Crystal record: TiWCo4Ag2 (P-4m2)

This crystal was built from TiNbCo4Ag2 (P-4m2; itself made from TiCo3 by substitution) by replacing Nb by W.

Method
The geometry is from PBEsol (VASP, 450 eV cutoff) under symmetry constraints. Values from the hybrid HSE06 (our DFT code), the machine-learned potential MACE-MPA-0 and LDA (our DFT code) follow a separate relaxation.

Computing times, on virtual CPUs of a shared AMD EPYC server
Method | k-points | One run
PBEsol (VASP) | 10×10×5 | not given
LDA (our DFT code) | 10×10×5 | 2.1 min on 1 CPU
TM (VASP) | 10×10×5 | not given
r2SCAN (Quantum ESPRESSO) | 10×10×5 | not given
HSE06 (our DFT code) | 8×8×4 | 95 s on 4 CPUs
MACE-MPA-0 | n/a | under 1 s on 1 CPU
PBEsol+DMFT (w2dynamics) | 12×12×6 | not given
One run is the wall time to compute the 8-atom cell from scratch, at fixed geometry with those k-points, plus any analysis of its bands, orbitals and charges, which differs between methods. DMFT's k-points and times are for primitive cells, which can have fewer atoms, and one run covers its bands and all the iterations of its loop.

The properties listed below are for a state with no moment on Co. HSE06 tends to make a metal's bands too wide and its moments too large, so a GGA is often nearer to measurement. The density of states is a broadened average over interpolated bands, and can be 20% or more from the value at the Fermi level itself.

Structure
Tetragonal, P-4m2 (No. 115), with a = 3.609 Å, c = 7.832 Å
Ti 1a (0, 0, 0)
Co 1b (1/2, 1/2, 0), 2g (0, 1/2, 0.268), 1c (1/2, 1/2, 1/2)
W 1d (0, 0, 1/2)
Ag 2g (1/2, 0, 0.244)

Stability
At 0 K, MACE-MPA-0 finds no imaginary vibration in a supercell of 32 atoms. In PBEsol it is unstable against its elements.

Properties
Method | Formation energy (eV/atom) | Volume per atom (Å³) | Bulk modulus (GPa) | Density of states at E_F (states/eV per atom)
PBEsol | 0.185 | 12.75 | n/a | 0.44
HSE06 | 0.719 | 12.83 | n/a | 0.25
MACE-MPA-0 | 0.256 | 13.54 | 169 | n/a
LDA | 0.139 | 12.40 | n/a | 0.41

It has no band gap in PBEsol. It has none in HSE06 either. Dynamical mean-field theory (PBEsol+DMFT in w2dynamics; U = 7.3 eV and J = 0.88 eV on Co d; U = 3.7 eV and J = 0.57 eV on Ti d) describes the paramagnet at 600 K. Such results depend on U and J. The paramagnet is a Fermi liquid. It has a mass enhancement of 1.2 and no large unscreened d moment.